Relaxed structures: LuPtIn2

In LuPtIn2, every In atom was replaced by Ga, Cd or Sn. Each began in the structure of LuPtIn2, and the atoms and the lattice relaxed within its symmetry.

LuPtCd2 (P4/mmm), held on the lattice of LuPtIn2, relaxed in PBEsol (GPAW):
{"group": "P4/mmm", "cell": {"a": 4.232, "c": 4.524}, "sites": [["Cd", "2e", 0, 0.5, 0.5], ["Lu", "1a", 0, 0, 0], ["Pt", "1c", 0.5, 0.5, 0]]}
